Relaxed structures: FeCoTe2

The amount of Cu in a sheet of strained FeCoTe2 was varied, by putting it in place of one Fe atom in cells of 36 and 16 atoms. In each cell the atoms relaxed at a fixed lattice.

A sheet of FeCoTe2, under +0.75% of biaxial strain in its plane, relaxed in PBEsol (Quantum ESPRESSO) (doubtful):
4
Lattice="3.7906 0 0 0 3.7906 0 0 0 16.1608" pbc="T T F"
Te 0 1.895 6.506
Co 0 0 8.08
Fe 1.895 1.895 8.08
Te 1.895 0 9.654

Cu substituting for Fe in a sheet of FeCoTe2, under +0.75% of biaxial strain in its plane, 11.1% Cu, spin-polarized, relaxed in PBEsol (Quantum ESPRESSO) (doubtful):
36
Lattice="11.3717 0 0 0 11.3717 0 0 0 16.1608" pbc="T T F"
Te 3.88 1.895 6.396
Te 7.581 1.895 6.416
Te 11.282 1.895 6.396
Te 0.007 5.67 6.463
Te 3.784 5.67 6.463
Te 7.581 5.675 6.471
Te 0.007 9.492 6.463
Te 3.784 9.492 6.463
Te 7.581 9.487 6.471
Co 0.028 0.028 8.08
Co 3.763 0.028 8.08
Co 7.581 0.014 8.075
Cu 1.895 1.895 8.08
Fe 5.714 1.895 8.059
Fe 9.448 1.895 8.059
Co 0.028 3.763 8.08
Co 3.763 3.763 8.08
Co 7.581 3.776 8.075
Fe 1.895 5.714 8.102
Fe 5.679 5.679 8.08
Fe 9.483 5.679 8.08
Co 0.014 7.581 8.086
Co 3.776 7.581 8.086
Co 7.581 7.581 8.08
Fe 1.895 9.448 8.102
Fe 5.679 9.483 8.08
Fe 9.483 9.483 8.08
Te 5.67 0.007 9.697
Te 9.492 0.007 9.697
Te 5.67 3.784 9.697
Te 9.492 3.784 9.697
Te 1.895 7.581 9.745
Te 5.675 7.581 9.69
Te 9.487 7.581 9.69
Te 1.895 3.88 9.765
Te 1.895 11.282 9.765
